Orthorhombic Hg4SnSe2Te3 from first principles

Hg4SnSe2Te3 was derived from Pb4SnSe2Te3 (Imm2; itself made from PbTe by substitution) by replacing Pb by Hg.

VASP relaxed the cell in r2SCAN, with PBE PAW potentials (Se, Sn_d, Te, Hg), a 450 eV cutoff, Gaussian smearing of 0.1 eV. A copy was also relaxed with PBEsol (VASP) and the machine-learned potential PET-OMAD-S.

Computing times, on virtual CPUs of a shared Intel Xeon server
Method | k-points | One run
r2SCAN (VASP) | 7×7×7 | not given
r2SCAN (GPAW) | 7×7×7 | 29 min on 8 CPUs
PBEsol (VASP) | 7×7×7 | not given
HSE06 (VASP) | 4×4×4 | not given
PET-OMAD-S | n/a | under 1 s on 1 CPU
One run is the wall time to compute the 10-atom cell from scratch, at fixed geometry with those k-points, plus any analysis of its bands, orbitals and charges, which differs between methods.

A machine-learned potential finds that this structure, once disturbed, distorts and gains at least 53 meV per atom. The density of states is a broadened average over interpolated bands, and can be 20% or more from the value at the Fermi level itself.

Orthorhombic, Imm2 (No. 44), with a = 4.257 Å, b = 5.913 Å, c = 21.555 Å
Se 2a (0, 0, 0.1951), 2a (0, 0, 0.6041)
Sn 2b (1/2, 0, 0.1078)
Te 2a (0, 0, 0.0051), 2a (0, 0, 0.4007), 2a (0, 0, 0.7925)
Hg 2b (1/2, 0, 0.3004), 2b (0, 1/2, 0.1945), 2b (0, 1/2, 0.0040), 2b (0, 1/2, 0.3958)

Method | Formation energy (eV/atom) | Volume per atom (Å³) | Density of states at E_F (states/eV per atom)
r2SCAN | −0.149 | 27.13 | 0.27
PBEsol | −0.156 | 26.04 | 0.32
PET-OMAD-S | −0.153 | 25.91 | n/a

It has no band gap in r2SCAN.

At 0 K, PET-OMAD-S finds it unstable, with imaginary vibration at the zone centre (down to 28i cm⁻¹).